Computed properties of CaZn3Al4 (P4/mmm)

The starting structure is a calculated one from the Alexandria database (agm003558945).

We optimised the atoms and lattice with plane-wave r2SCAN, keeping the symmetry. For comparison we relaxed it with the hybrid HSE06 and PBEsol.

Computing times, on virtual CPUs of a shared AMD EPYC server
Method | k-points | One run
r2SCAN | 9×9×5 | 44 s on 1 CPU
PBEsol | 9×9×5 | 22 s on 1 CPU
r2SCAN+SOC | 9×9×5 | 85 s on 1 CPU
HSE06 | 7×7×4 | 33 s on 4 CPUs
HSEsol | 7×7×4 | 68 s on 2 CPUs
One run is the wall time to compute the 8-atom cell from scratch, at fixed geometry with those k-points, plus any analysis of its bands, orbitals and charges, which differs between methods.

The resistivity is only the part that phonons cause in a perfect, ordered crystal, by the Boltzmann equation with harmonic phonons and no thermal expansion. In tests, half of 74 compounds measured 1.1 to 2 times r2SCAN's value, or 1.2 to 2.1 times PBEsol's, in part from their defects. A quarter measured more, carbides often several times as much, and a few about a third less than was computed. The mean over directions is the inverse of the mean conductivity, and is near a polycrystal's value. HSE06 tends to make a metal's bands too wide and its moments too large, so a GGA is often nearer to measurement. The density of states is a broadened average over interpolated bands, and can be 20% or more from the value at the Fermi level itself.

The crystal is tetragonal (P4/mmm). Its primitive cell in fractional coordinates:
a, b, c = 4.198, 4.198, 8.358 Å; α, β, γ = 90°, 90°, 90°
Al 0 0.5 0.3224
Al 0 0.5 0.6776
Al 0.5 0 0.3224
Al 0.5 0 0.6776
Ca 0 0 0
Zn 0 0 0.5
Zn 0.5 0.5 0.1449
Zn 0.5 0.5 0.8551

Property | Method and value
Formation energy (eV/atom) | r2SCAN gives −0.202, HSE06 gives −0.139, PBEsol gives −0.167
Volume per atom (Å³) | r2SCAN gives 18.41, HSE06 gives 18.96, PBEsol gives 18.20
Resistivity from phonons at 300 K (mean over directions), in μΩ cm | r2SCAN gives 10.3, PBEsol gives 10.7
Bulk modulus (GPa) | PBEsol gives 70
Density of states at E_F (states/eV per atom) | r2SCAN gives 0.29, HSE06 gives 0.31, PBEsol gives 0.31

It has no band gap in r2SCAN. It has none in HSE06 or HSEsol either.

At 0 K, r2SCAN finds no imaginary vibration in a supercell of 144 atoms.